Computed properties of RbLiMoO4 (P31c)

This crystal was modelled from RbLiCrO4 (P31c) by replacing Cr by Mo.

How was it computed?
The geometry is from HSE06 (VASP, 520 eV cutoff) under symmetry constraints. Single-point runs followed with the hybrid RS-DDH (VASP). Values from r2SCAN (VASP) and the machine-learned potential PET-MAD-S 1.6 follow a separate relaxation.

Computing times, on virtual CPUs of a shared Intel Xeon server
Method | k-points | One run
HSE06 (VASP) | 3×3×2 | 7.6 min on 16 CPUs
r2SCAN (VASP) | 6×6×3 | 3.6 min on 2 CPUs
RS-DDH (VASP) | 3×3×2 | 5.2 min on 12 CPUs
HSE06+BSE (VASP) | 5×5×2 | 20 min on 16 CPUs
PET-MAD-S 1.6 | n/a | under 1 s on 1 CPU
One run is the wall time to compute the 14-atom cell from scratch, at fixed geometry with those k-points, plus any analysis of its bands, orbitals and charges, which differs between methods. One run of RS-DDH (VASP) leaves out the run for its permittivity. Semilocal runs correct the energies, forces and stresses of HSE06 (VASP) for a coarse k-mesh, and a single run's time leaves them out. The time of a method with +BSE in its name includes its semilocal bands and screening, but not the run whose gap it borrows.

RS-DDH is a range-separated dielectric-dependent hybrid on PBE, with a quarter of exact exchange within the Thomas-Fermi range and a share 1/ε∞ beyond it. By the cell's electronic permittivity in PBEsol, 1/ε∞ is 38.2%. The HSE06 k-mesh is coarse, which can put its gap about 0.05 eV off.

Where are the atoms?
data_RbLiMoO4
_symmetry_space_group_name_H-M 'P31c'
_symmetry_Int_Tables_number 159
_cell_length_a 5.58
_cell_length_b 5.58
_cell_length_c 9.583
_cell_angle_alpha 90
_cell_angle_beta 90
_cell_angle_gamma 120
loop_
_atom_site_label
_atom_site_fract_x
_atom_site_fract_y
_atom_site_fract_z
Li1 0.3333 0.6667 0.1795
O1 0.6667 0.3333 0.4779
O2 0.3814 0.0235 0.2357
Mo1 0.6667 0.3333 0.2945
Rb1 0 0 0.0182

Rb has 3 O at 2.93 Å; Li has 4 O at 1.93 to 1.95 Å; Mo has 4 O at 1.76 Å.

What is known of its stability?
At 0 K, PET-MAD-S 1.6 finds a vibration that is very soft or unstable.

What does the calculation predict?
Property | HSE06 | r2SCAN | PET-MAD-S 1.6 | RS-DDH
Band gap (eV) | 6.21 | 4.92 | n/a | 8.04
Formation energy (eV/atom) | −2.204 | −2.352 | n/a | n/a
Volume per atom (Å³) | 18.46 | 17.94 | 17.86 | n/a

In HSE06 the gap is indirect; the valence edge is mainly O p. mBJ in the program VASP has no result, as it failed a test of convergence. Excitons were added by the Bethe-Salpeter equation (HSE06+BSE, in VASP), on PBEsol bands moved rigidly to the gap of HSE06. In tests, such excitons' binding energies lay up to 35% above those of published calculations. The ions are held still. In a polar crystal their screening weakens the real binding, at times severalfold if it is well under 1 eV. The equation's k-mesh and limited bands can put its refractive index 5% off, or 10% near the absorption edge. HSE06's gap is often 1 to 3 eV too narrow in a wide-gap crystal, and about 1 eV in a thin film, which puts the excitons too low by as much, and an index up to 15% too high. In HSE06+BSE, the lowest direct exciton's binding energy is 3.19 eV, the lowest bright exciton's energy is 4.20 eV and the mean refractive index at 589 nm is 1.72. The binding energy counts from the smallest direct gap, and that exciton is dark or weak.